Computed properties of TaRuCuIn (P4mm)

TaRuCuIn was derived from TaRuCuAl (P4mm; itself made from RuAl by substitution) by replacing Al by In.

How was it computed?
Structure relaxed by r2SCAN in our DFT code. Relaxed separately: PBEsol (our DFT code).

Computing times, on virtual CPUs of a shared Intel Xeon (Granite Rapids) server
Method | k-points | One run
r2SCAN (our DFT code) | 12×12×6 | 2.5 min on 1 CPU
r2SCAN (VASP) | 12×12×6 | not given
PBEsol (our DFT code) | 12×12×6 | 64 s on 1 CPU
r2SCAN+SOC (our DFT code) | 12×12×6 | 91 s on 4 CPUs
One run is the wall time to compute the 4-atom cell from scratch, at fixed geometry with those k-points, plus any analysis of its bands, orbitals and charges, which differs between methods.

The plasma energy is the unscreened one, from the bands' slopes on the Fermi surface, which was sampled on a fine grid of its own, and not on the k-mesh. It is not the plasmon's energy, which is shifted by transitions between bands. Among metals that have been measured, Drude fits to optical data mostly come within 10% of such values for simple and noble metals. They are up to about 40% lower for transition metals and their compounds, and lower still for strongly correlated ones. The mean over directions is a root mean square. Spin-orbit coupling can matter with Ta: in tests on metals with 5d elements, it lowered the plasma energy by 5% typically and 17% at most. The product ρλ of resistivity and mean free path follows from the Fermi surface alone, which was sampled on a fine grid of its own, and not on the k-mesh. It assumes one mean free path λ for all electrons, and gives neither ρ nor λ by itself. The smaller it is, the less resistivity a thin film's or wire's surfaces add. As a guide to real films it is rough: among metals that have been measured, fits to resistivity against thickness match it for some, and are larger for most, at times tenfold. The mean over directions is a harmonic one. Spin-orbit coupling can matter with Ta: in tests on W and Pt, it raised ρλ by 10 to 25%.

Where are the atoms?
The crystal is tetragonal (P4mm). Its primitive cell in JSON:
{"lattice_angstrom": [[3.1984, 0.0, 0.0], [0.0, 3.1984, 0.0], [0.0, 0.0, 6.3237]], "species": ["In", "Cu", "Ru", "Ta"], "fractional": [[0.0, 0.0, 0.487], [0.5, 0.5, 0.2344], [0.5, 0.5, 0.7871], [0.0, 0.0, 0.9915]]}

What is known of its stability?
At 0 K, the machine-learned potential PET-OMAD-S finds no imaginary vibration in a supercell of 16 atoms.

What does the calculation predict?
Method | Formation energy (eV/atom) | Volume per atom (Å³) | Drude plasma energy (mean over directions), in eV | Resistivity times mean free path, ρλ (mean over directions), in 10⁻¹⁶ Ω m²
r2SCAN | −0.117 | 16.17 | 3.58 | 13.3
PBEsol | −0.071 | 15.93 | 3.30 | 13.5

It has no band gap in r2SCAN, and the states at the Fermi level are mainly Ta d and Ru d.